Relaxed structures: HfZr2TiS8

In HfZr2TiS8, one S atom in 16 (site 8 of 8) was replaced by Se or Br. All runs used one cell of 24 atoms, in which the atoms and the lattice relaxed.

HfZr2TiS8 (P1), relaxed in r2SCAN+D3(BJ):
24
Lattice="1.5698 3.6026 -6.0415 -1.5693 3.6026 6.0416 12.0316 -1.8004 -0.0881" pbc="T T T"
S 11.731 1.802 -4.554
S 8.345 1.802 -3.179
S 5.254 3.603 -2.916
Hf 6.403 1.802 -1.555
S 1.87 3.602 -1.576
S 10.943 0.001 -1.363
S 10.943 3.603 -1.363
S 7.557 0 -0.201
S 7.557 3.603 -0.201
Ti 0.001 0.001 -0.001
Ti 0.001 3.604 -0.001
S 4.477 1.802 0.081
S 4.478 5.404 0.081
S 1.09 1.801 1.275
S 1.09 5.403 1.275
Zr 5.629 0.001 1.468
S 10.161 1.802 1.488
Zr 5.629 3.603 1.468
S 6.775 1.801 2.862
Zr -0.785 1.801 3.02
Zr -0.785 5.404 3.02
S 3.684 3.603 3.126
Hf 4.833 1.802 4.486
S 0.301 3.602 4.465

HfZr2TiS8 (started in P1), relaxed in rVV10 (doubtful: it relaxed to a cell whose proportions differ from the given one's by over 8%):
{"group": "Cm", "cell": {"a": 24.027, "b": 3.639, "c": 6.303, "beta": 105.14}, "sites": [["Hf", "2a", 0.2503, 0, 0.2503], ["S", "2a", 0.06, 0.5, 0.2138], ["S", "2a", 0.0617, 0, 0.7413], ["S", "2a", 0.186, 0, 0.5165], ["S", "2a", 0.1866, 0.5, 0.0231], ["S", "2a", 0.3136, 0, 0.9814], ["S", "2a", 0.3138, 0.5, 0.4786], ["S", "2a", 0.4383, 0.5, 0.2587], ["S", "2a", 0.4399, 0, 0.7859], ["Ti", "2a", 0.4999, 0.5, 0.0003], ["Zr", "2a", 0.0001, 0.5, 0.5004], ["Zr", "2a", 0.2496, 0.5, 0.7496]]}

HfZr2TiS8 (P1), relaxed in HSE06+D3(BJ):
24
Lattice="1.5466 3.5536 -5.9601 -1.5461 3.5536 5.9603 11.6376 -1.7759 -0.143" pbc="T T T"
S 11.32 1.778 -4.558
S 8.146 1.777 -3.161
Zr 0.773 1.777 -2.98
S 5.036 3.554 -2.92
Hf 6.197 1.777 -1.564
S 1.864 3.553 -1.545
S 10.542 0.001 -1.401
S 10.542 3.554 -1.401
S 7.366 0 -0.217
S 7.366 3.554 -0.217
Ti 0.001 0 0
Ti 0.001 3.554 0
S 4.274 1.777 0.052
S 4.274 5.331 0.052
S 1.097 1.777 1.259
S 1.097 5.33 1.259
Zr 5.441 0 1.421
S 9.774 1.778 1.402
Zr 5.441 3.554 1.421
S 6.6 1.777 2.799
Zr -0.774 1.777 2.98
S 3.489 3.554 3.04
Hf 4.651 1.777 4.396
S 0.318 3.553 4.415

Se substituting for S (site 8 of 8) in HfZr2TiS8 (P1), 1 in 16, relaxed in r2SCAN+D3(BJ):
24
Lattice="1.5757 3.6113 -6.0499 -1.5742 3.6089 6.0489 12.0764 -1.8025 -0.0867" pbc="T T T"
S 11.771 1.808 -4.557
S 8.388 1.804 -3.18
Zr 12.851 0.004 -3.111
Zr 12.851 3.611 -3.111
S 5.306 3.611 -2.913
S 1.862 3.612 -1.581
Hf 6.459 1.818 -1.544
Hf 6.46 5.404 -1.544
S 10.979 0.001 -1.365
S 10.979 3.609 -1.365
S 7.595 0.001 -0.204
S 7.612 3.61 -0.2
Ti 12.067 -1.791 -0.086
Ti 12.066 1.818 -0.089
S 4.529 1.806 0.087
S 4.53 5.414 0.086
S 1.075 1.801 1.273
S 1.076 5.415 1.272
Zr 5.661 0 1.47
S 10.199 1.807 1.492
Zr 5.691 3.61 1.47
S 6.813 1.807 2.869
Se 3.565 3.609 3.084
S 0.28 3.61 4.47

Se substituting for S (site 8 of 8) in HfZr2TiS8 (P1), 1 in 16, relaxed in rVV10 (doubtful: it relaxed to a cell whose proportions differ from the given one's by over 8%):
24
Lattice="1.591 3.6475 -6.1099 -1.5907 3.6473 6.1098 12.0716 -1.8233 -0.1209" pbc="T T T"
S 11.76 1.824 -4.632
Zr 12.856 0.003 -3.174
S 8.41 1.82 -3.229
Zr 12.855 3.646 -3.174
S 5.288 3.647 -2.963
Hf 6.459 1.837 -1.575
S 1.89 3.648 -1.597
Hf 6.46 5.458 -1.575
S 10.961 0 -1.414
S 10.96 3.645 -1.414
S 7.611 0 -0.222
S 7.627 3.647 -0.216
Ti 12.065 -1.816 -0.12
Ti 12.065 1.83 -0.122
S 4.504 1.824 0.071
S 4.505 5.47 0.071
S 1.091 1.819 1.291
S 1.092 5.472 1.29
Zr 5.651 0 1.467
S 10.173 1.824 1.477
Zr 5.684 3.647 1.47
S 6.82 1.826 2.88
Se 3.521 3.647 3.09
S 0.289 3.647 4.516

Br substituting for S (site 8 of 8) in HfZr2TiS8 (P1), 1 in 16, relaxed in r2SCAN+D3(BJ):
24
Lattice="1.5694 3.5951 -6.0255 -1.5714 3.5981 6.0268 12.149 -1.8016 -0.0593" pbc="T T T"
S 11.808 1.796 -4.514
S 8.42 1.779 -3.142
Zr 12.912 3.592 -3.073
S 5.331 3.594 -2.872
S 1.866 3.596 -1.572
Hf 6.529 1.856 -1.487
Hf 6.527 5.333 -1.488
S 11.035 -0.002 -1.334
S 11.032 3.59 -1.334
S 7.637 -0.003 -0.211
S 7.718 3.593 -0.166
Ti 12.129 1.798 -0.064
S 4.563 1.815 0.084
S 4.562 5.375 0.084
S 1.073 1.792 1.272
S 1.071 5.4 1.273
Zr 5.774 3.595 1.435
Zr 5.704 -0.001 1.479
S 10.243 1.795 1.513
S 6.852 1.811 2.883
Zr 11.341 3.595 2.952
Br 3.529 3.595 3.074
S 0.288 3.598 4.457
Ti 10.546 1.802 5.963

Br substituting for S (site 8 of 8) in HfZr2TiS8 (P1), 1 in 16, relaxed in rVV10 (doubtful: it relaxed to a cell whose proportions differ from the given one's by over 8%):
24
Lattice="1.5842 3.6319 -6.0873 -1.5856 3.6341 6.0882 12.1266 -1.8188 -0.0949" pbc="T T T"
S 11.772 1.814 -4.584
S 8.434 1.798 -3.196
Zr 12.902 0 -3.14
Zr 12.899 3.624 -3.137
S 5.308 3.632 -2.922
S 1.9 3.632 -1.596
Hf 6.522 1.877 -1.52
Hf 6.522 5.387 -1.52
S 11 -0.003 -1.385
S 10.998 3.624 -1.385
S 7.644 -0.002 -0.228
S 7.729 3.63 -0.183
Ti 0.015 3.642 0.036
S 4.53 1.834 0.067
S 4.531 5.43 0.067
S 1.088 1.806 1.287
S 1.086 5.452 1.288
Zr 5.761 3.632 1.43
Zr 5.684 -0.001 1.475
S 10.21 1.813 1.489
S 6.852 1.83 2.891
Br 3.48 3.632 3.08
S 0.289 3.633 4.512
Ti 10.474 1.831 5.949

Br substituting for S (site 8 of 8) in HfZr2TiS8 (P1), 1 in 16, relaxed in HSE06+D3(BJ):
24
Lattice="1.5465 3.5465 -5.9368 -1.5421 3.541 5.9347 11.7711 -1.7643 -0.103" pbc="T T T"
S 11.418 1.785 -4.504
S 8.24 1.767 -3.118
Zr 12.529 3.553 -3.073
S 5.12 3.546 -2.866
Hf 6.331 1.829 -1.492
S 1.864 3.546 -1.539
Hf 6.333 5.264 -1.492
S 10.649 0.013 -1.364
S 10.65 3.551 -1.367
S 7.457 0.002 -0.213
S 7.538 3.549 -0.176
Ti 11.757 1.777 -0.107
S 4.361 1.789 0.059
S 4.364 5.301 0.058
S 1.086 1.766 1.25
S 1.084 5.324 1.249
Zr 5.52 0.002 1.435
S 9.881 1.778 1.43
Zr 5.59 3.546 1.394
S 6.691 1.786 2.819
Zr 10.982 3.552 2.862
Br 3.361 3.545 2.994
S 0.309 3.544 4.405
Ti 10.192 1.777 5.824
